Relaxed structures: Ca2HfTaN4

One point defect at a time was put into Ca2HfTaN4: Ca vacancy (site 2 of 2); Hf vacancy; N interstitial. The perfect cell has 32 atoms. Its lattice was held, and the atoms relaxed.

Ca2HfTaN4 (P2/m), relaxed in PBEsol:
{"group": "P2/m", "cell": {"a": 5.543, "b": 3.196, "c": 5.818, "beta": 108.45}, "sites": [["Ca", "1a", 0, 0, 0], ["Ca", "1e", 0.5, 0.5, 0], ["Hf", "1f", 0, 0.5, 0.5], ["N", "2m", 0.2463, 0, 0.7129], ["N", "2n", 0.2688, 0.5, 0.2868], ["Ta", "1g", 0.5, 0, 0.5]]}

Ca2HfTaN4 (P2/m), relaxed in r2SCAN+D3(BJ):
{"group": "P2/m", "cell": {"a": 5.557, "b": 3.205, "c": 5.831, "beta": 108.45}, "sites": [["Ca", "1a", 0, 0, 0], ["Ca", "1e", 0.5, 0.5, 0], ["Hf", "1f", 0, 0.5, 0.5], ["N", "2m", 0.2459, 0, 0.7122], ["N", "2n", 0.2686, 0.5, 0.2873], ["Ta", "1g", 0.5, 0, 0.5]]}

A neutral Ca vacancy (site 2 of 2) in Ca2HfTaN4 (P2/m), 32-atom cell, relaxed in r2SCAN:
{"group": "C2/m", "cell": {"a": 11.153, "b": 12.867, "c": 6.688, "beta": 123.85}, "sites": [["Ca", "2b", 0, 0.5, 0], ["Ca", "4g", 0, 0.246, 0], ["Ca", "8j", 0.2417, 0.122, 0.9991], ["Hf", "2c", 0, 0, 0.5], ["Hf", "2d", 0, 0.5, 0.5], ["Hf", "4h", 0, 0.2535, 0.5], ["N", "4i", 0.2358, 0.5, 0.6966], ["N", "4i", 0.2388, 0, 0.7133], ["N", "8j", 0.0143, 0.375, 0.2856], ["N", "8j", 0.0237, 0.1276, 0.3036], ["N", "8j", 0.2415, 0.2526, 0.7126], ["Ta", "8j", 0.2435, 0.1232, 0.4912]]}

A neutral Ca vacancy (site 2 of 2) in Ca2HfTaN4 (P2/m), 32-atom cell, relaxed in PBEsol:
{"group": "C2/m", "cell": {"a": 11.086, "b": 12.785, "c": 6.646, "beta": 123.86}, "sites": [["Ca", "2b", 0, 0.5, 0], ["Ca", "4g", 0, 0.2456, 0], ["Ca", "8j", 0.2422, 0.1221, 0.9993], ["Hf", "2c", 0, 0, 0.5], ["Hf", "2d", 0, 0.5, 0.5], ["Hf", "4h", 0, 0.2528, 0.5], ["N", "4i", 0.2364, 0.5, 0.6985], ["N", "4i", 0.2395, 0, 0.7147], ["N", "8j", 0.0143, 0.375, 0.2845], ["N", "8j", 0.0227, 0.1274, 0.3015], ["N", "8j", 0.2419, 0.2523, 0.7137], ["Ta", "8j", 0.2446, 0.1233, 0.4928]]}

A neutral Hf vacancy in Ca2HfTaN4 (P2/m), 32-atom cell, relaxed in r2SCAN:
{"group": "C2/m", "cell": {"a": 11.153, "b": 12.867, "c": 6.688, "beta": 123.85}, "sites": [["Ca", "2a", 0, 0, 0], ["Ca", "2b", 0, 0.5, 0], ["Ca", "4g", 0, 0.2406, 0], ["Ca", "8j", 0.2402, 0.3773, 0.9903], ["Hf", "2c", 0, 0, 0.5], ["Hf", "4h", 0, 0.2459, 0.5], ["N", "4i", 0.2437, 0, 0.7114], ["N", "4i", 0.2492, 0, 0.2928], ["N", "8j", 0.0054, 0.124, 0.2839], ["N", "8j", 0.0265, 0.3645, 0.2777], ["N", "8j", 0.2379, 0.2573, 0.7106], ["Ta", "8j", 0.2327, 0.3787, 0.4954]]}

A neutral Hf vacancy in Ca2HfTaN4 (P2/m), 32-atom cell, relaxed in PBEsol:
{"group": "C2/m", "cell": {"a": 11.086, "b": 12.785, "c": 6.646, "beta": 123.86}, "sites": [["Ca", "2a", 0, 0, 0], ["Ca", "2b", 0, 0.5, 0], ["Ca", "4g", 0, 0.2416, 0], ["Ca", "8j", 0.241, 0.3772, 0.9903], ["Hf", "2c", 0, 0, 0.5], ["Hf", "4h", 0, 0.2477, 0.5], ["N", "4i", 0.2435, 0, 0.7132], ["N", "4i", 0.2485, 0, 0.2915], ["N", "8j", 0.0072, 0.1241, 0.2844], ["N", "8j", 0.0259, 0.3646, 0.2776], ["N", "8j", 0.2386, 0.2566, 0.712], ["Ta", "8j", 0.2354, 0.3784, 0.4963]]}

A neutral N interstitial in Ca2HfTaN4 (P2/m), 32-atom cell, relaxed in r2SCAN:
33
Lattice="3.7255 0 5.5537 -5.5765 6.4337 0.0008 -5.5765 -6.4337 0.0008" pbc="T T T"
Ca -5.597 -3.24 0.017
Ca -2.827 -1.602 0.004
Ca -2.827 1.523 0.004
Ca -5.597 3.161 0.017
Ca -5.888 -0.039 0.132
N -4.591 -4.817 1.524
N -4.591 4.738 1.524
N -1.91 -3.215 1.607
N -4.649 -1.637 1.629
N -7.47 -0.039 1.636
N -1.899 -0.039 1.619
N -4.649 1.558 1.629
N -1.91 3.136 1.607
Ta -9.215 -0.039 2.621
Ta -3.685 -3.271 2.77
Hf -6.498 -1.689 2.816
Hf -0.945 -1.611 2.816
Ta -3.793 -0.039 2.767
Hf -0.945 1.533 2.816
Hf -6.498 1.61 2.816
Ta -3.685 3.192 2.77
N 0.453 -0.039 3.714
N -2.785 -4.802 3.933
N -2.913 -1.687 3.928
N -2.913 1.608 3.928
N -2.785 4.724 3.933
N -5.544 -3.307 3.954
N -5.541 -0.039 3.976
N -5.544 3.228 3.954
N -0.622 -0.039 4.436
Ca -4.674 -1.704 5.523
Ca -4.674 1.625 5.523
Ca -1.868 6.394 5.527

A neutral N interstitial in Ca2HfTaN4 (P2/m), 32-atom cell, relaxed in PBEsol:
33
Lattice="3.7032 0 5.5182 -5.5432 6.3926 0.0009 -5.5432 -6.3926 0.0009" pbc="T T T"
Ca -5.565 -3.221 0.013
Ca -2.808 -1.596 0.004
Ca -2.808 1.518 0.004
Ca -5.565 3.142 0.013
Ca -5.854 -0.039 0.135
N -4.564 -4.789 1.511
N -4.564 4.711 1.511
N -1.897 -3.194 1.587
N -4.619 -1.632 1.61
N -7.419 -0.039 1.622
N -1.893 -0.039 1.6
N -4.619 1.554 1.61
N -1.897 3.116 1.587
Ta -9.155 -0.039 2.61
Ta -3.67 -3.245 2.747
Ta -3.67 3.166 2.747
Hf -6.46 -1.676 2.797
Hf -0.94 -1.606 2.793
Ta -3.762 -0.039 2.754
Hf -0.94 1.527 2.793
Hf -6.46 1.597 2.797
N 0.446 -0.039 3.703
N -2.772 -4.779 3.913
N -5.509 -3.285 3.936
N -2.895 -1.672 3.912
N -2.895 1.594 3.912
N -5.509 3.206 3.936
N -2.772 4.701 3.913
N -5.507 -0.039 3.958
N -0.619 -0.039 4.417
Ca -4.645 -1.691 5.49
Ca -4.645 1.613 5.49
Ca -1.857 6.353 5.493

A neutral N interstitial in Ca2HfTaN4 (P2/m), 32-atom cell, relaxed in r2SCAN+D3(BJ):
33
Lattice="3.7124 0 5.5307 -5.5568 6.4101 0.0008 -5.5568 -6.4101 0.0008" pbc="T T T"
Ca -5.578 -3.227 0.015
Ca -2.816 -1.596 0.003
Ca -2.816 1.518 0.003
Ca -5.578 3.148 0.015
Ca -5.872 -0.039 0.13
N -4.576 -4.8 1.516
N -4.576 4.721 1.516
N -1.902 -3.203 1.596
N -4.632 -1.633 1.618
N -7.443 -0.039 1.628
N -1.893 -0.039 1.608
N -4.632 1.554 1.618
N -1.902 3.125 1.596
Ta -9.181 -0.039 2.613
Ta -3.674 -3.258 2.757
Hf -6.475 -1.682 2.804
Hf -0.941 -1.606 2.804
Ta -3.776 -0.039 2.756
Hf -0.941 1.527 2.804
Hf -6.475 1.603 2.804
Ta -3.674 3.18 2.757
N 0.452 -0.039 3.704
N -2.775 -4.787 3.92
N -5.524 -3.294 3.941
N -2.902 -1.679 3.915
N -2.902 1.601 3.915
N -5.524 3.215 3.941
N -2.775 4.708 3.92
N -5.522 -0.039 3.963
N -0.622 -0.039 4.421
Ca -4.657 -1.697 5.502
Ca -4.657 1.618 5.502
Ca -1.862 6.371 5.505
